Relaxed structures: CoNiSi4

Biaxial strain was applied to CoNiSi4 in the (100) plane. Positive strain is tensile. Indices refer to the conventional cell of the ordered crystal (Pmmn). On the cubic axes of the simpler crystal in which Co and Ni aren't told apart, (100) is of the type {110}. The atoms and the rest of the lattice relaxed, so that the only stress is the imposed one.

CoNiSi4 (Pmmn), relaxed in WC (SIESTA):
{"group": "Pmmn", "origin": 2, "cell": {"a": 3.781, "b": 5.358, "c": 7.575}, "sites": [["Co", "2a", 0.25, 0.25, 0.1271], ["Ni", "2a", 0.25, 0.25, 0.6236], ["Si", "4e", 0.25, 0.0008, 0.372], ["Si", "4e", 0.25, 0.5008, 0.8787]]}

CoNiSi4 (Pmmn), -3% biaxial strain in the (100) plane, relaxed in r2SCAN (VASP):
{"group": "Pmmn", "origin": 2, "cell": {"a": 3.848, "b": 5.183, "c": 7.31}, "sites": [["Co", "2a", 0.25, 0.25, 0.127], ["Ni", "2a", 0.25, 0.25, 0.6236], ["Si", "4e", 0.25, 0.5053, 0.3718], ["Si", "4e", 0.25, 0.507, 0.8787]]}

CoNiSi4 (Pmmn), -3% biaxial strain in the (100) plane, relaxed in PBEsol (VASP):
{"group": "Pmmn", "origin": 2, "cell": {"a": 3.854, "b": 5.18, "c": 7.318}, "sites": [["Co", "2a", 0.25, 0.25, 0.127], ["Ni", "2a", 0.25, 0.25, 0.6236], ["Si", "4e", 0.25, 0.5053, 0.3718], ["Si", "4e", 0.25, 0.5069, 0.8787]]}

CoNiSi4 (Pmmn), -3% biaxial strain in the (100) plane, relaxed in WC (SIESTA):
{"group": "Pmmn", "origin": 2, "cell": {"a": 3.867, "b": 5.198, "c": 7.347}, "sites": [["Co", "2a", 0.25, 0.25, 0.1269], ["Ni", "2a", 0.25, 0.25, 0.6236], ["Si", "4e", 0.25, 0.5053, 0.3719], ["Si", "4e", 0.25, 0.5069, 0.8787]]}

CoNiSi4 (Pmmn), -1.5% biaxial strain in the (100) plane, relaxed in r2SCAN (VASP):
{"group": "Pmmn", "origin": 2, "cell": {"a": 3.808, "b": 5.263, "c": 7.423}, "sites": [["Co", "2a", 0.25, 0.25, 0.1271], ["Ni", "2a", 0.25, 0.25, 0.6236], ["Si", "4e", 0.25, 0.5025, 0.3719], ["Si", "4e", 0.25, 0.5042, 0.8788]]}

CoNiSi4 (Pmmn), -1.5% biaxial strain in the (100) plane, relaxed in PBEsol (VASP):
{"group": "Pmmn", "origin": 2, "cell": {"a": 3.812, "b": 5.26, "c": 7.431}, "sites": [["Co", "2a", 0.25, 0.25, 0.1271], ["Ni", "2a", 0.25, 0.25, 0.6236], ["Si", "4e", 0.25, 0.5025, 0.3719], ["Si", "4e", 0.25, 0.5041, 0.8788]]}

CoNiSi4 (Pmmn), -1.5% biaxial strain in the (100) plane, relaxed in WC (SIESTA):
{"group": "Pmmn", "origin": 2, "cell": {"a": 3.825, "b": 5.279, "c": 7.46}, "sites": [["Co", "2a", 0.25, 0.25, 0.1271], ["Ni", "2a", 0.25, 0.25, 0.6236], ["Si", "4e", 0.25, 0.5024, 0.3719], ["Si", "4e", 0.25, 0.5041, 0.8787]]}

CoNiSi4 (Pmmn), +1.5% biaxial strain in the (100) plane, relaxed in r2SCAN (VASP):
{"group": "Pmmn", "origin": 2, "cell": {"a": 3.718, "b": 5.423, "c": 7.649}, "sites": [["Co", "2a", 0.25, 0.25, 0.1272], ["Ni", "2a", 0.25, 0.25, 0.6235], ["Si", "4e", 0.25, 0.0027, 0.8789], ["Si", "4e", 0.25, 0.0045, 0.3718]]}

CoNiSi4 (Pmmn), +1.5% biaxial strain in the (100) plane, relaxed in PBEsol (VASP):
{"group": "Pmmn", "origin": 2, "cell": {"a": 3.719, "b": 5.421, "c": 7.657}, "sites": [["Co", "2a", 0.25, 0.25, 0.1272], ["Ni", "2a", 0.25, 0.25, 0.6236], ["Si", "4e", 0.25, 0.0027, 0.8788], ["Si", "4e", 0.25, 0.0046, 0.3719]]}

CoNiSi4 (Pmmn), +1.5% biaxial strain in the (100) plane, relaxed in WC (SIESTA):
{"group": "Pmmn", "origin": 2, "cell": {"a": 3.736, "b": 5.439, "c": 7.687}, "sites": [["Co", "2a", 0.25, 0.25, 0.1272], ["Ni", "2a", 0.25, 0.25, 0.6236], ["Si", "4e", 0.25, 0.0027, 0.8788], ["Si", "4e", 0.25, 0.0044, 0.372]]}

CoNiSi4 (Pmmn), +3% biaxial strain in the (100) plane, relaxed in r2SCAN (VASP):
{"group": "Pmmn", "origin": 2, "cell": {"a": 3.678, "b": 5.504, "c": 7.762}, "sites": [["Co", "2a", 0.25, 0.25, 0.1275], ["Ni", "2a", 0.25, 0.25, 0.6234], ["Si", "4e", 0.25, 0.0058, 0.879], ["Si", "4e", 0.25, 0.0081, 0.3717]]}

CoNiSi4 (Pmmn), +3% biaxial strain in the (100) plane, relaxed in PBEsol (VASP):
{"group": "Pmmn", "origin": 2, "cell": {"a": 3.676, "b": 5.501, "c": 7.771}, "sites": [["Co", "2a", 0.25, 0.25, 0.1274], ["Ni", "2a", 0.25, 0.25, 0.6236], ["Si", "4e", 0.25, 0.0059, 0.879], ["Si", "4e", 0.25, 0.0081, 0.3718]]}

CoNiSi4 (Pmmn), +3% biaxial strain in the (100) plane, relaxed in WC (SIESTA):
{"group": "Pmmn", "origin": 2, "cell": {"a": 3.691, "b": 5.52, "c": 7.801}, "sites": [["Co", "2a", 0.25, 0.25, 0.1274], ["Ni", "2a", 0.25, 0.25, 0.6236], ["Si", "4e", 0.25, 0.006, 0.8789], ["Si", "4e", 0.25, 0.0081, 0.3719]]}

CoNiSi4 (Pmmn), +3% biaxial strain in the (100) plane, other dimensions held, relaxed in r2SCAN (VASP):
{"group": "Pmmn", "origin": 2, "cell": {"a": 3.764, "b": 5.504, "c": 7.762}, "sites": [["Co", "2a", 0.25, 0.25, 0.1272], ["Ni", "2a", 0.25, 0.25, 0.6235], ["Si", "4e", 0.25, 0.0027, 0.8791], ["Si", "4e", 0.25, 0.0049, 0.3716]]}

CoNiSi4 (Pmmn), +3% biaxial strain in the (100) plane, other dimensions held, relaxed in PBEsol (VASP):
{"group": "Pmmn", "origin": 2, "cell": {"a": 3.767, "b": 5.501, "c": 7.771}, "sites": [["Co", "2a", 0.25, 0.25, 0.1272], ["Ni", "2a", 0.25, 0.25, 0.6236], ["Si", "4e", 0.25, 0.0025, 0.8791], ["Si", "4e", 0.25, 0.0048, 0.3716]]}

CoNiSi4 (Pmmn), +3% biaxial strain in the (100) plane, other dimensions held, relaxed in WC (SIESTA):
{"group": "Pmmn", "origin": 2, "cell": {"a": 3.781, "b": 5.52, "c": 7.801}, "sites": [["Co", "2a", 0.25, 0.25, 0.1271], ["Ni", "2a", 0.25, 0.25, 0.6236], ["Si", "4e", 0.25, 0.0026, 0.879], ["Si", "4e", 0.25, 0.0047, 0.3717]]}
